Relaxed structures: ScAl2N3

One point defect at a time was put into ScAl2N3: N vacancy (site 1 of 6); Al-on-Sc antisite (site 2 of 2); F interstitial. The perfect cell has 36 atoms. Its lattice was held, and the atoms relaxed.

ScAl2N3 (Cm), relaxed in r2SCAN (VASP):
{"group": "Cm", "cell": {"a": 11.673, "b": 3.238, "c": 7.621, "beta": 103.13}, "sites": [["Al", "2a", 0.1085, 0.5, 0.7207], ["Al", "2a", 0.2789, 0, 0.0498], ["Al", "2a", 0.3891, 0.5, 0.7768], ["Al", "2a", 0.4459, 0.5, 0.3982], ["N", "2a", 0.0911, 0, 0.5785], ["N", "2a", 0.1564, 0, 0.1703], ["N", "2a", 0.261, 0.5, 0.9028], ["N", "2a", 0.3304, 0.5, 0.5315], ["N", "2a", 0.4178, 0, 0.251], ["N", "2a", 0.4768, 0, 0.8336], ["Sc", "2a", 0.0529, 0.5, 0.1045], ["Sc", "2a", 0.2313, 0, 0.4423]]}

A neutral N vacancy (site 1 of 6) in ScAl2N3 (Cm), 36-atom cell, spin-polarized, relaxed in r2SCAN (VASP):
35
Lattice="-5.8364 -4.8563 -0.0601 5.8364 -4.8563 0.0601 -1.8073 0 7.4039" pbc="T T T"
Al -2.672 -4.843 0.346
Al 3.142 -6.475 0.379
Al 3.164 -3.251 0.407
Sc 0.466 -8.002 0.806
Sc 0.466 -4.948 0.806
Sc 0.432 -1.619 0.792
N -4.336 -4.807 1.233
N 1.5 -3.287 1.293
N -1.423 -8.122 1.831
N -1.423 -4.829 1.831
N -1.435 -1.619 1.839
Al -1.278 -6.475 2.899
Al -1.358 -3.237 2.931
Al 4.478 -4.857 2.991
Sc 1.883 -6.475 3.221
Sc -3.929 -4.864 3.258
Sc 1.908 -3.23 3.318
N -2.897 -6.475 3.903
N -2.961 -3.211 3.907
N 2.875 -4.883 3.967
N -5.829 -4.859 4.235
N 0.043 -6.475 4.317
N 0.008 -3.235 4.295
Al -0.033 -8.088 5.353
Al -0.033 -4.862 5.353
Al -0.047 -1.619 5.354
Al -2.703 -6.475 5.736
Al -2.697 -3.235 5.74
Al 3.139 -4.858 5.8
N -1.777 -8.087 6.2
N -1.777 -4.864 6.2
N -1.78 -1.619 6.184
N -4.422 -3.248 6.644
N -4.436 -6.475 6.663
N 1.415 -4.846 6.704

A neutral N vacancy (site 1 of 6) in ScAl2N3 (Cm), 36-atom cell, spin-polarized, relaxed in PBEsol (Quantum ESPRESSO):
35
Lattice="-5.8071 -4.8612 -0.0779 5.8071 -4.8612 0.0779 -1.7755 0 7.3924" pbc="T T T"
Al -2.658 -4.848 0.338
Al 3.121 -6.482 0.395
Al 3.149 -3.254 0.416
Sc 0.467 -8.019 0.804
Sc 0.467 -4.944 0.804
Sc 0.438 -1.62 0.793
N -4.331 -4.813 1.231
N 1.477 -3.289 1.309
N -1.404 -8.127 1.819
N -1.404 -4.836 1.819
N -1.415 -1.62 1.828
Al -1.254 -6.482 2.886
Al -1.331 -3.24 2.917
Al 4.476 -4.863 2.995
Sc 1.892 -6.482 3.22
Sc -3.894 -4.868 3.237
Sc 1.913 -3.234 3.315
N -2.884 -6.482 3.887
N -2.948 -3.213 3.89
N 2.859 -4.889 3.967
N -5.777 -4.862 4.211
N 0.065 -6.482 4.306
N 0.03 -3.24 4.289
Al -0.009 -8.094 5.347
Al -0.009 -4.869 5.347
Al -0.022 -1.62 5.348
Al -2.674 -6.482 5.727
Al -2.665 -3.238 5.728
Al 3.142 -4.864 5.806
N -1.753 -8.096 6.203
N -1.753 -4.868 6.203
N -1.754 -1.62 6.186
N -4.39 -3.25 6.631
N -4.405 -6.482 6.651
N 1.417 -4.852 6.709

A neutral Al-on-Sc antisite (site 2 of 2) in ScAl2N3 (Cm), 36-atom cell, relaxed in r2SCAN (VASP):
36
Lattice="-5.8364 -4.8563 -0.0601 5.8364 -4.8563 0.0601 -1.8073 0 7.4039" pbc="T T T"
Al -2.659 -4.848 0.341
Al 3.177 -3.246 0.401
Al 3.167 -6.475 0.468
Sc 0.459 -8.077 0.802
Sc 0.459 -4.873 0.802
Sc 0.466 -1.619 0.757
N -4.304 -4.844 1.22
N 1.533 -3.249 1.28
N 1.559 -6.475 1.488
N -1.344 -1.619 1.818
N -1.403 -8.107 1.851
N -1.403 -4.843 1.851
Al -1.329 -6.475 2.932
Al -1.383 -3.198 2.931
Al 4.454 -4.896 2.991
Sc -3.939 -4.829 3.239
Sc 1.898 -3.265 3.299
Al 1.836 -6.475 3.373
N -2.93 -6.475 3.901
N 2.813 -4.98 3.931
N -3.024 -3.114 3.871
N 0.102 -6.475 4.244
N -5.834 -4.856 4.222
N 0.002 -3.238 4.283
Al -0.027 -8.09 5.333
Al -0.027 -4.86 5.333
Al -0.041 -1.619 5.337
Al -2.712 -6.475 5.731
Al -2.715 -3.211 5.71
Al 3.121 -4.882 5.77
N -1.781 -8.095 6.158
N -1.781 -4.855 6.158
N -1.773 -1.619 6.154
N -4.426 -6.475 6.653
N 1.4 -4.872 6.726
N -4.436 -3.222 6.666

A neutral Al-on-Sc antisite (site 2 of 2) in ScAl2N3 (Cm), 36-atom cell, relaxed in PBEsol (Quantum ESPRESSO):
36
Lattice="-5.8071 -4.8612 -0.0779 5.8071 -4.8612 0.0779 -1.7755 0 7.3924" pbc="T T T"
Al -2.643 -4.852 0.332
Al 3.165 -3.25 0.41
Al 3.154 -6.482 0.472
Sc 0.463 -8.086 0.803
Sc 0.463 -4.877 0.803
Sc 0.477 -1.62 0.756
N -4.295 -4.848 1.218
N 1.512 -3.254 1.296
N 1.537 -6.482 1.487
N -1.385 -8.114 1.839
N -1.385 -4.849 1.839
N -1.325 -1.62 1.804
Al -1.306 -6.482 2.92
Al -1.354 -3.203 2.917
Al 4.453 -4.899 2.994
Sc -3.903 -4.836 3.219
Sc 1.904 -3.266 3.297
Al 1.839 -6.482 3.37
N -2.919 -6.482 3.886
N 2.806 -4.975 3.934
N -3.001 -3.127 3.856
N 0.109 -6.482 4.246
N -5.781 -4.86 4.197
N 0.026 -3.242 4.275
Al -0.007 -8.098 5.33
Al -0.007 -4.865 5.33
Al -0.016 -1.62 5.329
Al -2.682 -6.482 5.722
Al -2.682 -3.217 5.699
Al 3.125 -4.885 5.777
N -1.758 -8.104 6.163
N -1.758 -4.859 6.163
N -1.748 -1.62 6.155
N -4.397 -6.482 6.64
N -4.403 -3.225 6.65
N 1.404 -4.877 6.727

A neutral F interstitial in ScAl2N3 (Cm), 36-atom cell, spin-polarized, relaxed in r2SCAN (VASP):
37
Lattice="-5.8364 -4.8563 -0.0601 5.8364 -4.8563 0.0601 -1.8073 0 7.4039" pbc="T T T"
Al -2.647 -4.856 0.242
Al 3.23 -6.497 0.367
Al 3.23 -3.215 0.367
Sc 0.473 -8.111 0.791
Sc 0.567 -4.856 0.756
Sc 0.473 -1.602 0.791
N 1.597 -6.533 1.204
N -4.219 -4.856 1.25
N 1.597 -3.18 1.204
N -1.366 -8.092 1.848
N -1.366 -1.621 1.848
N -1.587 -4.856 1.875
F 0.538 -4.856 2.766
Al -1.387 -6.53 2.996
Al 4.486 -4.856 3.011
Al -1.387 -3.183 2.996
Sc 1.821 -6.432 3.288
Sc -3.965 -4.856 3.301
Sc 1.821 -3.281 3.288
N -2.987 -6.503 3.916
N -2.987 -3.209 3.916
N 2.912 -4.856 3.975
N -5.84 -4.856 4.26
N -0.055 -6.541 4.387
N -0.055 -3.172 4.387
Al -0.056 -8.114 5.385
Al -0.069 -4.856 5.358
Al -0.056 -1.598 5.385
Al -2.685 -6.485 5.728
Al -2.685 -3.227 5.728
Al 3.121 -4.856 5.796
N -1.804 -8.116 6.207
N -1.809 -4.856 6.178
N -1.804 -1.597 6.207
N -4.399 -6.463 6.626
N -4.399 -3.25 6.626
N 1.405 -4.856 6.707

A neutral F interstitial in ScAl2N3 (Cm), 36-atom cell, spin-polarized, relaxed in PBEsol (Quantum ESPRESSO):
37
Lattice="-5.8071 -4.8612 -0.0779 5.8071 -4.8612 0.0779 -1.7755 0 7.3924" pbc="T T T"
Al -2.676 -4.861 0.317
Al 3.185 -6.498 0.378
Al 3.185 -3.225 0.378
Sc 0.429 -8.1 0.772
Sc 0.446 -4.861 0.846
Sc 0.429 -1.622 0.772
N 1.543 -6.528 1.219
N -4.339 -4.861 1.203
N 1.543 -3.194 1.219
N -1.387 -8.094 1.837
N -1.387 -1.628 1.837
N -1.542 -4.861 1.852
F 0.662 -4.861 2.852
Al -1.355 -6.499 2.957
Al 4.523 -4.861 2.999
Al -1.355 -3.224 2.957
Sc -3.884 -4.861 3.202
Sc 1.875 -6.439 3.273
Sc 1.875 -3.284 3.273
N -2.963 -6.498 3.909
N -2.963 -3.225 3.909
N 2.952 -4.861 3.972
N -5.743 -4.861 4.215
N -0.033 -6.547 4.383
N -0.033 -3.176 4.383
Al 0.002 -8.137 5.372
Al -0.037 -4.861 5.371
Al 0.002 -1.585 5.372
Al -2.656 -6.475 5.725
Al -2.656 -3.248 5.725
Al 3.141 -4.861 5.793
N -1.768 -8.115 6.173
N -1.769 -4.861 6.201
N -1.768 -1.607 6.173
N -4.371 -6.463 6.635
N -4.371 -3.259 6.635
N 1.431 -4.861 6.703
